Relaxed structures: Pb8S5Se3

In Pb8S5Se3, one Pb atom in 16 (site 3 of 8) was replaced by In or Sb. All runs used one cell of 32 atoms, in which the atoms and the lattice relaxed.

Pb8S5Se3 (P1), relaxed in PBEsol:
32
Lattice="0.0075 -8.457 -0.0066 9.232 -2.1224 -0.0073 0.4772 2.1224 10.977" pbc="T T T"
S 2.898 -8.459 0.607
S 2.895 -4.231 0.61
Pb 5.776 -8.462 1.365
Pb 5.772 -4.233 1.368
Se 8.74 -8.462 2.009
Se 8.736 -4.234 2.012
Pb 2.491 -6.346 2.657
Pb 2.487 -2.118 2.66
S 5.327 -6.345 3.437
S 5.323 -2.117 3.44
Pb 8.2 -6.346 4.099
Pb 8.196 -2.118 4.102
Se 1.931 -4.228 4.765
Se 1.927 0.001 4.768
Pb 4.861 -4.227 5.488
Pb 4.857 0.001 5.491
Se 7.802 -8.458 6.236
Se 7.798 -4.23 6.239
Pb 1.517 -6.338 6.92
Pb 1.513 -2.11 6.924
S 4.425 -6.338 7.543
S 4.421 -2.11 7.546
Pb 7.259 -6.34 8.333
Pb 7.255 -2.112 8.336
S 0.994 -4.222 8.9
S 0.99 0.006 8.903
Pb 3.898 -4.225 9.578
Pb 3.895 0.004 9.582
S 6.765 -4.228 10.35
S 6.762 0.001 10.353
Pb 0.504 -6.336 10.885
Pb 0.5 -2.107 10.889

Pb8S5Se3 (P1), relaxed in r2SCAN:
32
Lattice="0.006 -8.5599 -0.0057 9.3432 -2.1465 -0.0076 0.4828 2.1471 11.1068" pbc="T T T"
S 2.933 -8.561 0.619
S 2.93 -4.281 0.622
Pb 5.853 -8.563 1.371
Pb 5.85 -4.283 1.374
Se 8.843 -8.564 2.034
Se 8.84 -4.285 2.037
Pb 2.523 -6.423 2.699
Pb 2.52 -2.143 2.702
S 5.391 -6.423 3.478
S 5.388 -2.143 3.481
Pb 8.302 -6.422 4.143
Pb 8.299 -2.142 4.145
Se 1.958 -4.279 4.826
Se 1.955 0.001 4.829
Pb 4.919 -8.557 5.547
Pb 4.916 -4.278 5.55
Se 7.891 -8.561 6.308
Se 7.888 -4.281 6.311
Pb 1.523 -6.415 7.007
Pb 1.52 -2.135 7.01
S 4.475 -6.416 7.636
S 4.472 -2.136 7.639
Pb 7.333 -6.416 8.42
Pb 7.33 -2.136 8.423
S 1.007 -4.275 9.01
S 1.004 0.005 9.012
Pb 3.944 -4.277 9.696
Pb 3.941 0.003 9.699
S 6.842 -4.28 10.469
S 6.839 0 10.472
Pb 0.518 -6.414 11.018
Pb 0.515 -2.134 11.021

Pb8S5Se3 (P1), relaxed in HSE06:
32
Lattice="0.0006 -8.5472 0.0021 9.3194 -2.1375 -0.0037 0.4853 2.134 11.091" pbc="T T T"
S 2.923 -8.547 0.627
S 2.923 -4.274 0.626
Pb 5.835 -8.547 1.378
Pb 5.835 -4.273 1.377
Se 8.818 -8.548 2.04
Se 8.818 -4.275 2.039
Pb 2.514 -6.411 2.707
Pb 2.513 -2.138 2.706
S 5.375 -6.412 3.477
S 5.375 -2.138 3.476
Pb 8.279 -6.412 4.145
Pb 8.279 -2.139 4.144
Se 1.951 -4.275 4.825
Se 1.951 -0.001 4.824
Pb 4.902 -4.275 5.549
Pb 4.902 -0.001 5.548
Se 7.866 -8.549 6.305
Se 7.866 -4.276 6.304
Pb 1.515 -6.412 7.008
Pb 1.515 -2.138 7.007
S 4.458 -6.413 7.631
S 4.458 -2.139 7.63
Pb 7.312 -6.412 8.414
Pb 7.312 -2.139 8.413
S 1.003 -4.276 9.003
S 1.002 -0.003 9.001
Pb 3.934 -4.277 9.692
Pb 3.934 -0.004 9.691
S 6.827 -4.277 10.456
S 6.827 -0.003 10.455
Pb 0.516 -6.413 11.013
Pb 0.515 -2.14 11.012

In substituting for Pb (site 3 of 8) in Pb8S5Se3 (P1), 1 in 16, relaxed in PBEsol (doubtful: the k-mesh, or the interpolation on it, may be too coarse):
32
Lattice="-0.0062 -8.4376 -0.0089 9.1805 -2.1026 -0.0027 0.4843 2.1213 10.9177" pbc="T T T"
S 3.118 -8.453 0.633
S 2.877 -4.203 0.573
In 5.719 -8.428 1.358
Pb 5.729 -4.22 1.371
Se 8.487 -8.415 1.98
Se 8.672 -4.218 2.028
Pb 2.457 -6.352 2.62
Pb 2.48 -2.109 2.642
S 5.263 -6.474 3.245
S 5.318 -1.926 3.237
Pb 8.131 -6.328 4.087
Pb 8.133 -2.094 4.086
Se 1.913 -4.227 4.719
Se 1.905 0.009 4.731
Pb 4.824 -8.429 5.413
Pb 4.816 -4.208 5.505
Se 7.733 -8.454 6.258
Se 7.741 -4.179 6.252
Pb 1.504 -6.319 6.887
Pb 1.506 -2.1 6.895
S 4.412 -6.268 7.436
S 4.429 -2.141 7.453
Pb 7.235 -6.307 8.323
Pb 7.237 -2.1 8.305
S 0.991 -4.218 8.871
S 1.01 0.026 8.875
Pb 3.9 -4.208 9.531
Pb 3.894 0.02 9.547
S 6.697 -4.337 10.438
S 6.761 0.133 10.425
Pb 0.491 -2.093 10.832
Pb 9.632 -8.397 10.853

In substituting for Pb (site 3 of 8) in Pb8S5Se3 (P1), 1 in 16, relaxed in r2SCAN (doubtful: the k-mesh, or the interpolation on it, may be too coarse):
32
Lattice="-0.0069 -8.5447 -0.0076 9.296 -2.1286 0.0031 0.497 2.1464 11.0643" pbc="T T T"
S 3.197 -8.575 0.647
S 2.914 -4.24 0.576
In 5.795 -8.534 1.372
Pb 5.815 -4.283 1.383
Se 8.573 -8.514 2.017
Se 8.774 -4.272 2.067
Pb 2.524 -6.447 2.681
Pb 2.531 -2.134 2.69
S 5.325 -6.589 3.259
S 5.39 -1.916 3.258
Pb 8.26 -6.406 4.126
Pb 8.24 -2.115 4.13
Se 1.942 -4.287 4.78
Se 1.936 0.013 4.795
Pb 4.889 -8.543 5.465
Pb 4.872 -4.271 5.637
Se 7.848 -4.223 6.348
Se 7.829 -8.565 6.35
Pb 1.52 -6.399 6.989
Pb 1.518 -2.128 6.999
S 4.462 -6.325 7.533
S 4.492 -2.193 7.546
Pb 7.321 -6.387 8.435
Pb 7.323 -2.123 8.364
S 0.992 -4.269 8.997
S 1.041 0.024 9.001
Pb 3.963 -4.276 9.683
Pb 3.925 0.015 9.713
S 6.775 -4.414 10.597
S 6.868 0.16 10.588
Pb 9.708 -8.489 11.005
Pb 0.506 -2.122 10.982

In substituting for Pb (site 3 of 8) in Pb8S5Se3 (P1), 1 in 16, relaxed in HSE06:
32
Lattice="-0.0037 -8.5381 0.0024 9.2764 -2.1305 0.0066 0.4963 2.1317 11.0431" pbc="T T T"
S 2.913 -4.239 0.586
S 3.178 -8.574 0.662
In 5.783 -8.53 1.381
Pb 5.802 -4.277 1.388
Se 8.587 -8.517 2.019
Se 8.764 -4.271 2.06
Pb 2.504 -6.435 2.689
Pb 2.524 -2.129 2.689
S 5.331 -6.57 3.293
S 5.383 -1.932 3.272
Pb 8.231 -6.406 4.132
Pb 8.221 -2.118 4.126
Se 1.948 -4.289 4.785
Se 1.936 0.01 4.786
Pb 4.882 -8.542 5.466
Pb 4.862 -4.276 5.621
Se 7.816 -8.57 6.337
Se 7.839 -4.234 6.336
Pb 1.511 -6.404 6.983
Pb 1.509 -2.14 6.991
S 4.456 -6.329 7.53
S 4.485 -2.204 7.546
Pb 7.299 -6.394 8.419
Pb 7.296 -2.135 8.379
S 0.995 -4.274 8.98
S 1.04 0.009 8.98
Pb 3.952 -4.285 9.663
Pb 3.917 -0.002 9.696
S 6.768 -4.415 10.568
S 6.855 0.124 10.554
Pb 9.708 -8.51 10.994
Pb 0.5 -2.138 10.969

Sb substituting for Pb (site 3 of 8) in Pb8S5Se3 (P1), 1 in 16, relaxed in PBEsol:
32
Lattice="0.0374 -8.4575 -0.0001 9.2298 -2.1551 -0.0262 0.4447 2.1124 10.9089" pbc="T T T"
S 3.06 -8.477 0.626
S 2.896 -4.237 0.587
Sb 5.817 -8.48 1.281
Pb 5.766 -4.255 1.376
Se 8.617 -8.486 1.98
Se 8.718 -4.277 2.009
Pb 2.495 -6.363 2.612
Pb 2.494 -2.127 2.625
S 5.3 -6.427 3.326
S 5.321 -2.08 3.327
Pb 8.186 -6.37 4.059
Pb 8.171 -2.151 4.055
Se 1.913 -4.246 4.726
Se 1.899 -0.008 4.73
Pb 4.869 -8.477 5.412
Pb 4.851 -4.25 5.422
Se 7.792 -8.527 6.247
Se 7.77 -4.226 6.247
Pb 1.536 -6.349 6.868
Pb 1.517 -2.122 6.865
S 4.436 -6.341 7.457
S 4.439 -2.149 7.479
Pb 7.265 -6.373 8.269
Pb 7.254 -2.136 8.259
S 0.994 -4.24 8.869
S 0.995 0.005 8.872
Pb 3.889 -4.248 9.49
Pb 3.883 -0.02 9.488
S 6.71 -4.414 10.42
S 6.745 0.12 10.428
Pb 0.536 -6.346 10.828
Pb 0.507 -2.114 10.817

Sb substituting for Pb (site 3 of 8) in Pb8S5Se3 (P1), 1 in 16, relaxed in r2SCAN (doubtful: this method may have relaxed the cell to another structure than the given one):
32
Lattice="0.0355 -8.5779 0.0004 9.3616 -2.1831 -0.0483 0.4257 2.1419 11.0754" pbc="T T T"
S 3.026 -8.559 0.63
S 2.92 -4.325 0.62
Sb 5.956 -8.601 1.148
Pb 5.843 -4.31 1.442
Se 8.717 -8.601 1.982
Se 8.826 -4.342 2.022
Pb 2.559 -6.461 2.643
Pb 2.547 -2.152 2.671
S 5.339 -6.387 3.461
S 5.366 -2.243 3.461
Pb 8.302 -6.46 4.038
Pb 8.277 -2.183 4.059
Se 1.905 -4.289 4.808
Se 1.917 -0.018 4.814
Pb 4.912 -8.596 5.495
Pb 4.893 -4.311 5.464
Se 7.883 -8.663 6.326
Se 7.863 -4.269 6.341
Pb 1.53 -2.157 6.943
Pb 1.55 -6.442 6.954
S 4.468 -6.494 7.609
S 4.476 -2.112 7.632
Pb 7.342 -6.467 8.325
Pb 7.343 -2.163 8.278
S 1.002 -4.306 9.012
S 1.006 0.01 9.015
Pb 3.9 -4.311 9.632
Pb 3.905 -0.012 9.61
S 6.767 -4.549 10.585
S 6.798 0.2 10.61
Pb 0.58 -6.444 10.966
Pb 0.547 -2.143 10.969

Sb substituting for Pb (site 3 of 8) in Pb8S5Se3 (P1), 1 in 16, relaxed in HSE06 (doubtful: this method may have relaxed the cell to another structure than the given one):
32
Lattice="0.0167 -8.5766 0.0087 9.3295 -2.1624 -0.0277 0.4511 2.132 11.086" pbc="T T T"
S 2.942 -8.549 0.622
S 2.903 -4.329 0.637
Sb 5.997 -8.585 1.163
Pb 5.82 -4.292 1.48
Se 8.633 -8.58 1.999
Se 8.803 -4.327 2.041
Pb 2.593 -6.451 2.672
Pb 2.542 -2.14 2.692
S 5.312 -6.358 3.469
S 5.357 -2.253 3.487
Pb 8.283 -6.426 4.08
Pb 8.258 -2.183 4.095
Se 1.893 -4.289 4.817
Se 1.923 -0.019 4.818
Pb 4.883 -4.293 5.488
Pb 4.869 -0.028 5.55
Se 7.853 -8.654 6.347
Se 7.833 -4.259 6.349
Pb 1.547 -6.441 6.973
Pb 1.553 -2.157 6.959
S 4.444 -6.508 7.64
S 4.446 -2.101 7.63
Pb 7.348 -2.158 8.284
Pb 7.327 -6.461 8.352
S 1.008 -4.314 9.017
S 0.985 0.001 9.018
Pb 3.909 0.001 9.64
Pb 3.892 -4.326 9.678
S 6.773 -4.559 10.616
S 6.77 0.219 10.616
Pb 0.601 -6.452 10.974
Pb 0.575 -2.143 10.982
